Relaxed structures: CuAsSe2

The outermost plane of As on both faces of a (100) film of CuAsSe2 was replaced by P, Sb or Bi. The film has 16 atoms in its cell. They relaxed, at the in-plane lattice that an earlier step gave it.

A (100) film of CuAsSe2, about 8 Å thick (on the ordered crystal's own axes), relaxed in PBEsol:
16
Lattice="7.6136 0 0 0 6.0534 0 0 0 18.892" pbc="T T F"
Se 0.9 0.526 6.392
Se 4.782 0.769 6.813
As 4.672 3.21 6.791
Cu 1.13 2.517 7.57
Se 6.719 3.759 7.86
Cu 6.759 0.106 7.974
As 2.588 0.353 8.037
Se 2.904 3.689 8.574
Se 6.711 0.663 10.318
Cu 2.952 3.133 10.918
As 6.395 3.38 10.855
Se 2.912 0.732 11.032
Cu 4.937 5.544 11.322
As 0.865 0.183 12.101
Se 0.976 3.796 12.079
Se 4.707 3.553 12.5

A (100) film of CuAsSe2, about 8 Å thick (on the ordered crystal's own axes), with P for the outermost As, relaxed in PBEsol:
16
Lattice="7.6136 0 0 0 6.0534 0 0 0 19.1066" pbc="T T F"
Se 0.888 0.511 6.529
Se 4.817 0.875 6.938
P 4.701 3.182 6.983
Cu 1.108 2.514 7.693
Se 6.651 3.747 7.987
Cu 6.746 0.104 8.115
As 2.605 0.337 8.137
Se 2.939 3.659 8.645
Se 6.746 0.633 10.462
Cu 2.939 3.131 10.991
As 6.412 3.363 10.969
Se 2.844 0.721 11.12
Cu 4.915 5.54 11.414
P 0.894 0.155 12.124
Se 1.01 3.902 12.168
Se 4.695 3.537 12.577

A (100) film of CuAsSe2, about 8 Å thick (on the ordered crystal's own axes), with Sb for the outermost As, relaxed in PBEsol:
16
Lattice="7.6136 0 0 0 6.0534 0 0 0 19.1066" pbc="T T F"
Se 0.933 0.536 6.449
Sb 4.597 3.272 6.729
Se 4.76 0.635 6.899
Cu 1.15 2.507 7.657
Se 6.776 3.766 7.947
Cu 6.811 0.12 8.04
As 2.574 0.371 8.145
Se 2.853 3.721 8.728
Se 6.66 0.694 10.379
As 6.381 3.398 10.961
Cu 3.004 3.147 11.066
Se 2.97 0.739 11.16
Cu 4.957 5.534 11.449
Se 0.953 3.662 12.208
Sb 0.79 0.246 12.378
Se 4.74 3.562 12.658

A (100) film of CuAsSe2, about 8 Å thick (on the ordered crystal's own axes), with Bi for the outermost As, relaxed in PBEsol:
16
Lattice="7.6136 0 0 0 6.0534 0 0 0 19.1066" pbc="T T F"
Se 0.983 0.529 6.443
Bi 4.535 3.31 6.645
Se 4.762 0.566 6.893
Cu 1.134 2.494 7.669
Se 6.791 3.784 7.904
Cu 6.847 0.145 8.02
As 2.595 0.364 8.175
Se 2.807 3.736 8.76
Se 6.614 0.709 10.346
As 6.402 3.391 10.932
Cu 3.041 3.172 11.087
Se 2.984 0.757 11.202
Cu 4.941 5.521 11.437
Se 0.955 3.593 12.214
Bi 0.729 0.283 12.462
Se 4.79 3.555 12.663
